Relaxed structures: ScNi2TaO6

In ScNi2TaO6, every Sc atom was replaced by Y, La or Lu. Each began in the structure of ScNi2TaO6, and the atoms and the lattice relaxed within its symmetry.

ScNi2TaO6 (R3), spin-polarized, relaxed in HSE06:
{"group": "R3", "cell": {"a": 5.151, "c": 14.128}, "sites": [["Ni", "3a", 0, 0, 0.0012], ["Ni", "3a", 0, 0, 0.4996], ["O", "9b", 0.0271, 0.3432, 0.2658], ["O", "9b", 0.0377, 0.6686, 0.77], ["Sc", "3a", 0, 0, 0.705], ["Ta", "3a", 0, 0, 0.2017]]}

ScNi2TaO6 (R3), spin-polarized, relaxed in CAM-B3LYP:
{"group": "R3", "cell": {"a": 5.158, "c": 14.15}, "sites": [["Ni", "3a", 0, 0, 0.5009], ["Ni", "3a", 0, 0, 0.999], ["O", "9b", 0.0025, 0.7048, 0.8965], ["O", "9b", 0.0095, 0.3608, 0.0674], ["Sc", "3a", 0, 0, 0.2951], ["Ta", "3a", 0, 0, 0.7981]]}

YNi2TaO6 (R3), spin-polarized, relaxed in PBEsol:
{"group": "R3", "cell": {"a": 5.19, "c": 14.298}, "sites": [["Ni", "3a", 0, 0, 0.0033], ["Ni", "3a", 0, 0, 0.5052], ["O", "9b", 0.0112, 0.3414, 0.2622], ["O", "9b", 0.0273, 0.6267, 0.7693], ["Ta", "3a", 0, 0, 0.2021], ["Y", "3a", 0, 0, 0.7099]]}

YNi2TaO6 (R3), spin-polarized, relaxed in r2SCAN:
{"group": "R3", "cell": {"a": 5.248, "c": 14.316}, "sites": [["Ni", "3a", 0, 0, 0.0015], ["Ni", "3a", 0, 0, 0.5025], ["O", "9b", 0.0142, 0.3387, 0.2625], ["O", "9b", 0.0321, 0.6339, 0.7701], ["Ta", "3a", 0, 0, 0.2023], ["Y", "3a", 0, 0, 0.7108]]}

LaNi2TaO6 (R3), spin-polarized, relaxed in PBEsol:
{"group": "R3", "cell": {"a": 5.269, "c": 14.214}, "sites": [["La", "3a", 0, 0, 0.2734], ["Ni", "3a", 0, 0, 0.4917], ["Ni", "3a", 0, 0, 0.9993], ["O", "9b", 0.0069, 0.335, 0.0756], ["O", "9b", 0.1051, 0.7478, 0.5657], ["Ta", "3a", 0, 0, 0.7966]]}

LaNi2TaO6 (R3), spin-polarized, relaxed in r2SCAN:
{"group": "R3", "cell": {"a": 5.339, "c": 14.267}, "sites": [["La", "3a", 0, 0, 0.2718], ["Ni", "3a", 0, 0, 0.0007], ["Ni", "3a", 0, 0, 0.494], ["O", "9b", 0.0001, 0.3313, 0.4088], ["O", "9b", 0.0996, 0.7383, 0.565], ["Ta", "3a", 0, 0, 0.7969]]}

LuNi2TaO6 (R3), spin-polarized, relaxed in PBEsol:
{"group": "R3", "cell": {"a": 5.157, "c": 14.309}, "sites": [["Lu", "3a", 0, 0, 0.2936], ["Ni", "3a", 0, 0, 0.4956], ["Ni", "3a", 0, 0, 0.9961], ["O", "9b", 0.0048, 0.3249, 0.4033], ["O", "9b", 0.0563, 0.6946, 0.5637], ["Ta", "3a", 0, 0, 0.7985]]}

LuNi2TaO6 (R3), spin-polarized, relaxed in r2SCAN:
{"group": "R3", "cell": {"a": 5.212, "c": 14.303}, "sites": [["Lu", "3a", 0, 0, 0.2925], ["Ni", "3a", 0, 0, 0.4983], ["Ni", "3a", 0, 0, 0.998], ["O", "9b", 0.0066, 0.3506, 0.0697], ["O", "9b", 0.0545, 0.6879, 0.563], ["Ta", "3a", 0, 0, 0.798]]}

LuNi2TaO6 (R3), spin-polarized, relaxed in CAM-B3LYP:
{"group": "R3", "cell": {"a": 5.241, "c": 14.342}, "sites": [["Lu", "3a", 0, 0, 0.2927], ["Ni", "3a", 0, 0, 0.5002], ["Ni", "3a", 0, 0, 0.9989], ["O", "9b", 0.0045, 0.3525, 0.0695], ["O", "9b", 0.0542, 0.6846, 0.5622], ["Ta", "3a", 0, 0, 0.798]]}

YNi2TaO6 (R3), held on the lattice of ScNi2TaO6, spin-polarized, relaxed in HSE06:
{"group": "R3", "cell": {"a": 5.151, "c": 14.128}, "sites": [["Ni", "3a", 0, 0, 0.0008], ["Ni", "3a", 0, 0, 0.5033], ["O", "9b", 0.0135, 0.3415, 0.2627], ["O", "9b", 0.0303, 0.6318, 0.7696], ["Ta", "3a", 0, 0, 0.2023], ["Y", "3a", 0, 0, 0.7118]]}

YNi2TaO6 (R3), held on the lattice of ScNi2TaO6, spin-polarized, relaxed in PBEsol:
{"group": "R3", "cell": {"a": 5.076, "c": 14.181}, "sites": [["Ni", "3a", 0, 0, 0.0033], ["Ni", "3a", 0, 0, 0.5074], ["O", "9b", 0.0041, 0.3257, 0.5954], ["O", "9b", 0.022, 0.6176, 0.7682], ["Ta", "3a", 0, 0, 0.2022], ["Y", "3a", 0, 0, 0.7115]]}

YNi2TaO6 (R3), held on the lattice of ScNi2TaO6, spin-polarized, relaxed in r2SCAN:
{"group": "R3", "cell": {"a": 5.134, "c": 14.151}, "sites": [["Ni", "3a", 0, 0, 0.0015], ["Ni", "3a", 0, 0, 0.5047], ["O", "9b", 0.0109, 0.3426, 0.2623], ["O", "9b", 0.0272, 0.6257, 0.769], ["Ta", "3a", 0, 0, 0.2025], ["Y", "3a", 0, 0, 0.7125]]}
